Relaxed structures: NbPd9Ag2

In NbPd9Ag2, one Ag atom in 4 was replaced by Li or Cd. All runs used one cell of 24 atoms, in which the atoms and the lattice relaxed.

NbPd9Ag2 (P4/mmm), relaxed in SOGGA (VASP):
{"group": "P4/mmm", "cell": {"a": 3.903, "c": 11.677}, "sites": [["Ag", "2g", 0, 0, 0.3339], ["Nb", "1a", 0, 0, 0], ["Pd", "1c", 0.5, 0.5, 0], ["Pd", "2e", 0, 0.5, 0.5], ["Pd", "2h", 0.5, 0.5, 0.3304], ["Pd", "4i", 0, 0.5, 0.161]]}

NbPd9Ag2 (P4/mmm), relaxed in r2SCAN+D3(BJ)-ATM (our DFT code):
{"group": "P4/mmm", "cell": {"a": 3.943, "c": 11.799}, "sites": [["Ag", "2g", 0, 0, 0.3337], ["Nb", "1a", 0, 0, 0], ["Pd", "1c", 0.5, 0.5, 0], ["Pd", "2e", 0, 0.5, 0.5], ["Pd", "2h", 0.5, 0.5, 0.3292], ["Pd", "4i", 0, 0.5, 0.1596]]}

NbPd9Ag2 (P4/mmm), relaxed in HSEsol (our DFT code):
{"group": "P4/mmm", "cell": {"a": 3.903, "c": 11.779}, "sites": [["Ag", "2g", 0, 0, 0.3332], ["Nb", "1a", 0, 0, 0], ["Pd", "1c", 0.5, 0.5, 0], ["Pd", "2e", 0, 0.5, 0.5], ["Pd", "2h", 0.5, 0.5, 0.3278], ["Pd", "4i", 0, 0.5, 0.1582]]}

Li substituting for Ag in NbPd9Ag2 (P4/mmm), 1 in 4, relaxed in r2SCAN (our DFT code):
{"group": "I4mm", "cell": {"a": 5.576, "c": 23.573}, "sites": [["Ag", "2a", 0, 0, 0.1678], ["Ag", "2a", 0, 0, 0.3329], ["Ag", "2a", 0, 0, 0.6673], ["Li", "2a", 0, 0, 0.8325], ["Nb", "2a", 0, 0, 0.5001], ["Nb", "2a", 0, 0, 0.9988], ["Pd", "4b", 0, 0.5, 0.1654], ["Pd", "4b", 0, 0.5, 0.3354], ["Pd", "4b", 0, 0.5, 0.4993], ["Pd", "8c", 0.2476, 0.2476, 0.7515], ["Pd", "8c", 0.2494, 0.2494, 0.919], ["Pd", "8c", 0.2498, 0.2498, 0.0796]]}

Li substituting for Ag in NbPd9Ag2 (P4/mmm), 1 in 4, relaxed in PBEsol (our DFT code):
{"group": "I4mm", "cell": {"a": 5.53, "c": 23.369}, "sites": [["Ag", "2a", 0, 0, 0.1678], ["Ag", "2a", 0, 0, 0.3328], ["Ag", "2a", 0, 0, 0.6674], ["Li", "2a", 0, 0, 0.8327], ["Nb", "2a", 0, 0, 0.5001], ["Nb", "2a", 0, 0, 0.9989], ["Pd", "4b", 0, 0.5, 0.1659], ["Pd", "4b", 0, 0.5, 0.3349], ["Pd", "4b", 0, 0.5, 0.4993], ["Pd", "8c", 0.2479, 0.2479, 0.7514], ["Pd", "8c", 0.2494, 0.2494, 0.9184], ["Pd", "8c", 0.2498, 0.2498, 0.0802]]}

Li substituting for Ag in NbPd9Ag2 (P4/mmm), 1 in 4, relaxed in SOGGA (VASP):
{"group": "I4mm", "cell": {"a": 5.504, "c": 23.272}, "sites": [["Ag", "2a", 0, 0, 0.1678], ["Ag", "2a", 0, 0, 0.3327], ["Ag", "2a", 0, 0, 0.6674], ["Li", "2a", 0, 0, 0.8327], ["Nb", "2a", 0, 0, 0.5], ["Nb", "2a", 0, 0, 0.9989], ["Pd", "4b", 0, 0.5, 0.166], ["Pd", "4b", 0, 0.5, 0.3347], ["Pd", "4b", 0, 0.5, 0.4993], ["Pd", "8c", 0.248, 0.248, 0.7514], ["Pd", "8c", 0.2494, 0.2494, 0.9182], ["Pd", "8c", 0.2498, 0.2498, 0.0805]]}

Li substituting for Ag in NbPd9Ag2 (P4/mmm), 1 in 4, relaxed in r2SCAN+D3(BJ)-ATM (our DFT code):
{"group": "I4mm", "cell": {"a": 5.56, "c": 23.487}, "sites": [["Ag", "2a", 0, 0, 0.1679], ["Ag", "2a", 0, 0, 0.3329], ["Ag", "2a", 0, 0, 0.6673], ["Li", "2a", 0, 0, 0.8326], ["Nb", "2a", 0, 0, 0.5001], ["Nb", "2a", 0, 0, 0.9988], ["Pd", "4b", 0, 0.5, 0.1655], ["Pd", "4b", 0, 0.5, 0.3353], ["Pd", "4b", 0, 0.5, 0.4992], ["Pd", "8c", 0.2474, 0.2474, 0.7516], ["Pd", "8c", 0.2493, 0.2493, 0.9187], ["Pd", "8c", 0.2498, 0.2498, 0.0798]]}

Li substituting for Ag in NbPd9Ag2 (P4/mmm), 1 in 4, relaxed in HSE06 (our DFT code):
{"group": "I4mm", "cell": {"a": 5.562, "c": 23.78}, "sites": [["Ag", "2a", 0, 0, 0.1673], ["Ag", "2a", 0, 0, 0.3334], ["Ag", "2a", 0, 0, 0.6668], ["Li", "2a", 0, 0, 0.8327], ["Nb", "2a", 0, 0, 0.5002], ["Nb", "2a", 0, 0, 0.9988], ["Pd", "4b", 0, 0.5, 0.1642], ["Pd", "4b", 0, 0.5, 0.3365], ["Pd", "4b", 0, 0.5, 0.4993], ["Pd", "8c", 0.2476, 0.2476, 0.7514], ["Pd", "8c", 0.2495, 0.2495, 0.9204], ["Pd", "8c", 0.25, 0.25, 0.0784]]}

Li substituting for Ag in NbPd9Ag2 (P4/mmm), 1 in 4, relaxed in HSEsol (our DFT code):
{"group": "I4mm", "cell": {"a": 5.507, "c": 23.442}, "sites": [["Ag", "2a", 0, 0, 0.1675], ["Ag", "2a", 0, 0, 0.3332], ["Ag", "2a", 0, 0, 0.667], ["Li", "2a", 0, 0, 0.8327], ["Nb", "2a", 0, 0, 0.5001], ["Nb", "2a", 0, 0, 0.9989], ["Pd", "4b", 0, 0.5, 0.1648], ["Pd", "4b", 0, 0.5, 0.3359], ["Pd", "4b", 0, 0.5, 0.4994], ["Pd", "8c", 0.2478, 0.2478, 0.7513], ["Pd", "8c", 0.2495, 0.2495, 0.9197], ["Pd", "8c", 0.25, 0.25, 0.0791]]}

Cd substituting for Ag in NbPd9Ag2 (P4/mmm), 1 in 4, relaxed in r2SCAN (our DFT code):
{"group": "I4mm", "cell": {"a": 5.589, "c": 23.802}, "sites": [["Ag", "2a", 0, 0, 0.1663], ["Ag", "2a", 0, 0, 0.3332], ["Ag", "2a", 0, 0, 0.6666], ["Cd", "2a", 0, 0, 0.8328], ["Nb", "2a", 0, 0, 0.5007], ["Nb", "2a", 0, 0, 0.9998], ["Pd", "4b", 0, 0.5, 0.0003], ["Pd", "4b", 0, 0.5, 0.1642], ["Pd", "4b", 0, 0.5, 0.3356], ["Pd", "8c", 0.2497, 0.2497, 0.4208], ["Pd", "8c", 0.2497, 0.2497, 0.2496], ["Pd", "8c", 0.2499, 0.2499, 0.0796]]}

Cd substituting for Ag in NbPd9Ag2 (P4/mmm), 1 in 4, relaxed in PBEsol (our DFT code):
{"group": "I4mm", "cell": {"a": 5.543, "c": 23.588}, "sites": [["Ag", "2a", 0, 0, 0.1664], ["Ag", "2a", 0, 0, 0.3331], ["Ag", "2a", 0, 0, 0.6667], ["Cd", "2a", 0, 0, 0.8327], ["Nb", "2a", 0, 0, 0.5006], ["Nb", "2a", 0, 0, 0.9999], ["Pd", "4b", 0, 0.5, 0.0004], ["Pd", "4b", 0, 0.5, 0.1648], ["Pd", "4b", 0, 0.5, 0.3351], ["Pd", "8c", 0.2494, 0.2494, 0.2495], ["Pd", "8c", 0.2495, 0.2495, 0.4203], ["Pd", "8c", 0.2499, 0.2499, 0.0803]]}

Cd substituting for Ag in NbPd9Ag2 (P4/mmm), 1 in 4, relaxed in SOGGA (VASP):
{"group": "I4mm", "cell": {"a": 5.518, "c": 23.497}, "sites": [["Ag", "2a", 0, 0, 0.1663], ["Ag", "2a", 0, 0, 0.3331], ["Ag", "2a", 0, 0, 0.6667], ["Cd", "2a", 0, 0, 0.8328], ["Nb", "2a", 0, 0, 0.5007], ["Nb", "2a", 0, 0, 0.9999], ["Pd", "4b", 0, 0.5, 0.0004], ["Pd", "4b", 0, 0.5, 0.1649], ["Pd", "4b", 0, 0.5, 0.335], ["Pd", "8c", 0.2491, 0.2491, 0.2494], ["Pd", "8c", 0.2494, 0.2494, 0.4202], ["Pd", "8c", 0.2499, 0.2499, 0.0805]]}

Cd substituting for Ag in NbPd9Ag2 (P4/mmm), 1 in 4, relaxed in r2SCAN+D3(BJ)-ATM (our DFT code):
{"group": "I4mm", "cell": {"a": 5.574, "c": 23.722}, "sites": [["Ag", "2a", 0, 0, 0.1664], ["Ag", "2a", 0, 0, 0.3332], ["Ag", "2a", 0, 0, 0.6666], ["Cd", "2a", 0, 0, 0.8328], ["Nb", "2a", 0, 0, 0.5007], ["Nb", "2a", 0, 0, 0.9998], ["Pd", "4b", 0, 0.5, 0.0003], ["Pd", "4b", 0, 0.5, 0.1643], ["Pd", "4b", 0, 0.5, 0.3355], ["Pd", "8c", 0.2497, 0.2497, 0.4206], ["Pd", "8c", 0.2497, 0.2497, 0.2496], ["Pd", "8c", 0.2499, 0.2499, 0.0798]]}

Cd substituting for Ag in NbPd9Ag2 (P4/mmm), 1 in 4, relaxed in HSE06 (our DFT code):
{"group": "I4mm", "cell": {"a": 5.574, "c": 24.026}, "sites": [["Ag", "2a", 0, 0, 0.166], ["Ag", "2a", 0, 0, 0.3335], ["Ag", "2a", 0, 0, 0.6662], ["Cd", "2a", 0, 0, 0.8331], ["Nb", "2a", 0, 0, 0.5007], ["Nb", "2a", 0, 0, 0.9995], ["Pd", "4b", 0, 0.5, 0.0004], ["Pd", "4b", 0, 0.5, 0.1632], ["Pd", "4b", 0, 0.5, 0.3366], ["Pd", "8c", 0.2498, 0.2498, 0.7497], ["Pd", "8c", 0.2498, 0.2498, 0.422], ["Pd", "8c", 0.25, 0.25, 0.5784]]}

Cd substituting for Ag in NbPd9Ag2 (P4/mmm), 1 in 4, relaxed in HSEsol (our DFT code):
{"group": "I4mm", "cell": {"a": 5.516, "c": 23.706}, "sites": [["Ag", "2a", 0, 0, 0.1662], ["Ag", "2a", 0, 0, 0.3333], ["Ag", "2a", 0, 0, 0.6664], ["Cd", "2a", 0, 0, 0.833], ["Nb", "2a", 0, 0, 0.5007], ["Nb", "2a", 0, 0, 0.9996], ["Pd", "4b", 0, 0.5, 0.0004], ["Pd", "4b", 0, 0.5, 0.1637], ["Pd", "4b", 0, 0.5, 0.3362], ["Pd", "8c", 0.2497, 0.2497, 0.4214], ["Pd", "8c", 0.25, 0.25, 0.7496], ["Pd", "8c", 0.25, 0.25, 0.5791]]}
